Relaxed structures: La2Au4GaGe3

In La2Au4GaGe3, one Ge atom in 9 (4-fold site) was replaced by Si, As or Sn. All runs used one cell of 30 atoms, in which the atoms and the lattice relaxed.

La2Au4GaGe3 (C222), relaxed in r2SCAN:
{"group": "C222", "cell": {"a": 6.274, "b": 6.288, "c": 10.62}, "sites": [["Au", "2a", 0, 0, 0], ["Au", "2b", 0, 0.5, 0], ["Au", "4k", 0.25, 0.25, 0.6288], ["Ga", "2c", 0, 0.5, 0.5], ["Ge", "2d", 0, 0, 0.5], ["Ge", "4k", 0.25, 0.25, 0.8657], ["La", "4k", 0.25, 0.25, 0.2455]]}

La2Au4GaGe3 (C222), relaxed in PBEsol:
{"group": "C222", "cell": {"a": 6.217, "b": 6.226, "c": 10.547}, "sites": [["Au", "2a", 0, 0, 0], ["Au", "2b", 0, 0.5, 0], ["Au", "4k", 0.25, 0.25, 0.6295], ["Ga", "2c", 0, 0.5, 0.5], ["Ge", "2d", 0, 0, 0.5], ["Ge", "4k", 0.25, 0.25, 0.8657], ["La", "4k", 0.25, 0.25, 0.2457]]}

La2Au4GaGe3 (C222), relaxed in HSE06:
{"group": "C222", "cell": {"a": 6.247, "b": 6.25, "c": 10.709}, "sites": [["Au", "2a", 0, 0, 0], ["Au", "2b", 0, 0.5, 0], ["Au", "4k", 0.25, 0.25, 0.6307], ["Ga", "2c", 0, 0.5, 0.5], ["Ge", "2d", 0, 0, 0.5], ["Ge", "4k", 0.25, 0.25, 0.8655], ["La", "4k", 0.25, 0.25, 0.2446]]}

Si substituting for Ge (4-fold site) in La2Au4GaGe3 (C222), 1 in 9, relaxed in r2SCAN:
{"group": "C222", "cell": {"a": 6.269, "b": 18.847, "c": 10.579}, "sites": [["Au", "2a", 0, 0, 0], ["Au", "2b", 0, 0.5, 0], ["Au", "4g", 0, 0.1663, 0], ["Au", "4g", 0, 0.3334, 0], ["Au", "4k", 0.25, 0.25, 0.3723], ["Au", "8l", 0.2412, 0.0804, 0.6252], ["Ga", "2c", 0, 0.5, 0.5], ["Ga", "4h", 0, 0.1669, 0.5], ["Ge", "4h", 0, 0.335, 0.5], ["Ge", "4k", 0.25, 0.25, 0.1345], ["Ge", "8l", 0.2499, 0.0833, 0.8641], ["La", "4k", 0.25, 0.25, 0.7526], ["La", "8l", 0.2486, 0.4165, 0.2464], ["Si", "2d", 0, 0, 0.5]]}

Si substituting for Ge (4-fold site) in La2Au4GaGe3 (C222), 1 in 9, relaxed in PBEsol:
{"group": "C222", "cell": {"a": 6.212, "b": 18.671, "c": 10.498}, "sites": [["Au", "2a", 0, 0, 0], ["Au", "2b", 0, 0.5, 0], ["Au", "4g", 0, 0.1663, 0], ["Au", "4g", 0, 0.3335, 0], ["Au", "4k", 0.25, 0.25, 0.3716], ["Au", "8l", 0.2416, 0.0806, 0.6259], ["Ga", "2c", 0, 0.5, 0.5], ["Ga", "4h", 0, 0.167, 0.5], ["Ge", "4h", 0, 0.3349, 0.5], ["Ge", "4k", 0.25, 0.25, 0.1343], ["Ge", "8l", 0.2499, 0.0833, 0.8641], ["La", "4k", 0.25, 0.25, 0.7525], ["La", "8l", 0.2487, 0.4165, 0.247], ["Si", "2d", 0, 0, 0.5]]}

Si substituting for Ge (4-fold site) in La2Au4GaGe3 (C222), 1 in 9, relaxed in HSE06:
{"group": "C222", "cell": {"a": 6.24, "b": 18.736, "c": 10.661}, "sites": [["Au", "2a", 0, 0, 0], ["Au", "2b", 0, 0.5, 0], ["Au", "4g", 0, 0.1663, 0], ["Au", "4g", 0, 0.3336, 0], ["Au", "4k", 0.25, 0.25, 0.3703], ["Au", "8l", 0.2415, 0.0806, 0.627], ["Ga", "2c", 0, 0.5, 0.5], ["Ga", "4h", 0, 0.1669, 0.5], ["Ge", "4h", 0, 0.3348, 0.5], ["Ge", "4k", 0.25, 0.25, 0.1345], ["Ge", "8l", 0.2499, 0.0833, 0.8638], ["La", "4k", 0.25, 0.25, 0.7537], ["La", "8l", 0.2487, 0.4165, 0.246], ["Si", "2d", 0, 0, 0.5]]}

As substituting for Ge (4-fold site) in La2Au4GaGe3 (C222), 1 in 9, relaxed in r2SCAN:
{"group": "C222", "cell": {"a": 6.29, "b": 18.921, "c": 10.595}, "sites": [["As", "2d", 0, 0, 0.5], ["Au", "2a", 0, 0, 0], ["Au", "2b", 0, 0.5, 0], ["Au", "4g", 0, 0.1663, 0], ["Au", "4g", 0, 0.3342, 0], ["Au", "4k", 0.25, 0.25, 0.369], ["Au", "8l", 0.2457, 0.4141, 0.6293], ["Ga", "2c", 0, 0.5, 0.5], ["Ga", "4h", 0, 0.1684, 0.5], ["Ge", "4h", 0, 0.3311, 0.5], ["Ge", "4k", 0.25, 0.25, 0.1322], ["Ge", "8l", 0.2493, 0.0828, 0.8662], ["La", "4k", 0.25, 0.25, 0.7562], ["La", "8l", 0.2499, 0.083, 0.2471]]}

As substituting for Ge (4-fold site) in La2Au4GaGe3 (C222), 1 in 9, relaxed in PBEsol:
{"group": "C222", "cell": {"a": 6.232, "b": 18.733, "c": 10.523}, "sites": [["As", "2d", 0, 0, 0.5], ["Au", "2a", 0, 0, 0], ["Au", "2b", 0, 0.5, 0], ["Au", "4g", 0, 0.1664, 0], ["Au", "4g", 0, 0.334, 0], ["Au", "4k", 0.25, 0.25, 0.3688], ["Au", "8l", 0.2465, 0.4147, 0.6299], ["Ga", "2c", 0, 0.5, 0.5], ["Ga", "4h", 0, 0.168, 0.5], ["Ge", "4h", 0, 0.3315, 0.5], ["Ge", "4k", 0.25, 0.25, 0.1325], ["Ge", "8l", 0.2494, 0.0829, 0.8663], ["La", "4k", 0.25, 0.25, 0.7554], ["La", "8l", 0.25, 0.4169, 0.247]]}

As substituting for Ge (4-fold site) in La2Au4GaGe3 (C222), 1 in 9, relaxed in HSE06:
{"group": "C222", "cell": {"a": 6.254, "b": 18.821, "c": 10.69}, "sites": [["As", "2d", 0, 0, 0.5], ["Au", "2a", 0, 0, 0], ["Au", "2b", 0, 0.5, 0], ["Au", "4g", 0, 0.1664, 0], ["Au", "4g", 0, 0.334, 0], ["Au", "4k", 0.25, 0.25, 0.3673], ["Au", "8l", 0.2463, 0.4145, 0.6313], ["Ga", "2c", 0, 0.5, 0.5], ["Ga", "4h", 0, 0.1682, 0.5], ["Ge", "4h", 0, 0.3314, 0.5], ["Ge", "4k", 0.25, 0.25, 0.1327], ["Ge", "8l", 0.2494, 0.0829, 0.8661], ["La", "4k", 0.25, 0.25, 0.7566], ["La", "8l", 0.25, 0.417, 0.2457]]}

Sn substituting for Ge (4-fold site) in La2Au4GaGe3 (C222), 1 in 9, relaxed in r2SCAN:
{"group": "C222", "cell": {"a": 6.285, "b": 18.872, "c": 10.732}, "sites": [["Au", "2a", 0, 0, 0], ["Au", "2b", 0, 0.5, 0], ["Au", "4g", 0, 0.1677, 0], ["Au", "4g", 0, 0.3323, 0], ["Au", "4k", 0.25, 0.25, 0.3705], ["Au", "8l", 0.2392, 0.4134, 0.6346], ["Ga", "2c", 0, 0.5, 0.5], ["Ga", "4h", 0, 0.1666, 0.5], ["Ge", "4h", 0, 0.3321, 0.5], ["Ge", "4k", 0.25, 0.25, 0.1353], ["Ge", "8l", 0.2499, 0.0837, 0.8683], ["La", "4k", 0.25, 0.25, 0.757], ["La", "8l", 0.2495, 0.4161, 0.2395], ["Sn", "2d", 0, 0, 0.5]]}

Sn substituting for Ge (4-fold site) in La2Au4GaGe3 (C222), 1 in 9, relaxed in PBEsol:
{"group": "C222", "cell": {"a": 6.226, "b": 18.693, "c": 10.654}, "sites": [["Au", "2a", 0, 0, 0], ["Au", "2b", 0, 0.5, 0], ["Au", "4g", 0, 0.1677, 0], ["Au", "4g", 0, 0.3324, 0], ["Au", "4k", 0.25, 0.25, 0.3698], ["Au", "8l", 0.2391, 0.4134, 0.6352], ["Ga", "2c", 0, 0.5, 0.5], ["Ga", "4h", 0, 0.1666, 0.5], ["Ge", "4h", 0, 0.332, 0.5], ["Ge", "4k", 0.25, 0.25, 0.1352], ["Ge", "8l", 0.2499, 0.0837, 0.8685], ["La", "4k", 0.25, 0.25, 0.7566], ["La", "8l", 0.2499, 0.4161, 0.24], ["Sn", "2d", 0, 0, 0.5]]}

Sn substituting for Ge (4-fold site) in La2Au4GaGe3 (C222), 1 in 9, relaxed in HSE06:
{"group": "C222", "cell": {"a": 6.256, "b": 18.762, "c": 10.816}, "sites": [["Au", "2a", 0, 0, 0], ["Au", "2b", 0, 0.5, 0], ["Au", "4g", 0, 0.1675, 0], ["Au", "4g", 0, 0.3325, 0], ["Au", "4k", 0.25, 0.25, 0.3686], ["Au", "8l", 0.2397, 0.4135, 0.6361], ["Ga", "2c", 0, 0.5, 0.5], ["Ga", "4h", 0, 0.1669, 0.5], ["Ge", "4h", 0, 0.3323, 0.5], ["Ge", "4k", 0.25, 0.25, 0.135], ["Ge", "8l", 0.2499, 0.4163, 0.8681], ["La", "4k", 0.25, 0.25, 0.7581], ["La", "8l", 0.25, 0.0838, 0.2387], ["Sn", "2d", 0, 0, 0.5]]}
